Relaxed structures: Au5Sn

In Au5Sn, one Sn atom in 4 was replaced by Be or Y. All runs used one cell of 24 atoms, in which the atoms and the lattice relaxed.

Y substituting for Sn in Au5Sn (R32), 1 in 4, relaxed in PBEsol:
{"group": "R32", "cell": {"a": 10.188, "c": 14.412}, "sites": [["Au", "6c", 0, 0, 0.17], ["Au", "9d", 0, 0.1629, 0], ["Au", "9d", 0, 0.6601, 0], ["Au", "18f", 0.0001, 0.499, 0.1719], ["Au", "18f", 0.0022, 0.17, 0.3318], ["Sn", "9e", 0, 0.5022, 0.5], ["Y", "3b", 0, 0, 0.5]]}

Y substituting for Sn in Au5Sn (R32), 1 in 4, relaxed in r2SCAN:
{"group": "R32", "cell": {"a": 10.287, "c": 14.565}, "sites": [["Au", "6c", 0, 0, 0.17], ["Au", "9d", 0, 0.1626, 0], ["Au", "9d", 0, 0.6577, 0], ["Au", "18f", 0, 0.4986, 0.1718], ["Au", "18f", 0, 0.1691, 0.3319], ["Sn", "9e", 0, 0.5032, 0.5], ["Y", "3b", 0, 0, 0.5]]}
